Crystal record: HfW3Mo2N6 (C2/m)

The starting structure is that of MoN (P6_3/mmc), with 1/2 of the Mo replaced by W and 1/6 of the Mo replaced by Hf in one ordered arrangement.

Quantum ESPRESSO relaxed the cell in PBE, with GBRV 1.5 ultrasoft PBE pseudopotentials, cutoffs of 50 Ry for the orbitals and 400 Ry for the density, and Gaussian smearing of 0.1 eV. A copy was also relaxed with the machine-learned potential SevenNet-0.

Computing times, on virtual CPUs of a shared server
Method | k-points | One run
PBE (Quantum ESPRESSO) | 11×6×11 | 4.1 min on 16 CPUs
SevenNet-0 | n/a | under 1 s on 1 CPU
One run is the wall time to compute the 12-atom cell from scratch, at fixed geometry with those k-points, plus any analysis of its bands, orbitals and charges, which differs between methods.

A machine-learned potential finds that this structure, once disturbed, distorts and gains at least 6 meV per atom. The density of states is a broadened average over interpolated bands, and can be 20% or more from the value at the Fermi level itself. The k-mesh alone can make changes of about 3% in the density of states, so its trend here is hardly resolved.

The crystal is monoclinic (C2/m). Its primitive cell in extended XYZ format, in Å:
12
Lattice="-2.8975 0 0 0 -0.0119 5.7866 1.4487 7.4675 0.0002" pbc="T T T"
N 0 4.149 4.309
N -1.449 3.306 1.478
N -1.449 1.681 4.324
N 0 0.833 1.466
N -1.449 6.623 4.32
N 0 5.775 1.462
Mo -1.449 4.894 0.001
Mo 0 2.562 5.786
Hf -1.449 0 0
W -1.449 4.972 2.895
W 0 2.483 2.892
W -1.449 -0.006 2.893

At 0 K, SevenNet-0 finds no imaginary vibration in a supercell of 24 atoms.

Property | Method and value
Formation energy (eV/atom) | PBE gives −0.482, SevenNet-0 gives −0.564
Volume per atom (Å³) | PBE gives 10.43, SevenNet-0 gives 10.42
Bulk modulus (GPa) | SevenNet-0 gives 369
Density of states within 0.4 eV of E_F (states/eV per atom) | PBE gives 0.38

It has no band gap in PBE, and the states at the Fermi level are mainly W d and Mo d.